Computed properties of TaW3Si8 (C2/m)

The starting structure is that of WSi2 (I4/mmm), with 1/4 of the W replaced by Ta in one ordered arrangement.

We optimised the atoms and lattice with plane-wave PBE in GPAW, keeping the symmetry. For comparison we relaxed it with the machine-learned potential PET-MAD-S 1.6.

Computing times, on virtual CPUs of a shared server
Method | k-points | One run
PBE (GPAW) | 10×10×3 | 2.8 min on 6 CPUs
PET-MAD-S 1.6 | n/a | under 1 s on 1 CPU
One run is the wall time to compute the 12-atom cell from scratch, at fixed geometry with those k-points, plus any analysis of its bands, orbitals and charges, which differs between methods.

The density of states is a broadened average over interpolated bands, and can be 20% or more from the value at the Fermi level itself.

Method | Formation energy (eV/atom) | Volume per atom (Å³) | Bulk modulus (GPa) | Density of states within 0.4 eV of E_F (states/eV per atom)
PBE | −0.350 | 13.97 | n/a | 0.21
PET-MAD-S 1.6 | −0.327 | 13.57 | 188 | n/a

It has no band gap in PBE, and the states at the Fermi level are mainly W d and Ta d.

At 0 K, PET-MAD-S 1.6 finds no imaginary vibration in a supercell of 48 atoms.

The crystal is monoclinic, C2/m (No. 12), with a = 8.590 Å, b = 3.243 Å, c = 12.587 Å, β = 107.0°. Its sites are Si 4i (0.503, 0, 0.1693), 4i (0.752, 0, 0.0866), 4i (0.000, 0, 0.3346), 4i (0.249, 0, 0.5828); Ta 2a (0, 0, 0); W 4i (0.252, 0, 0.2535), 2d (0, 1/2, 1/2).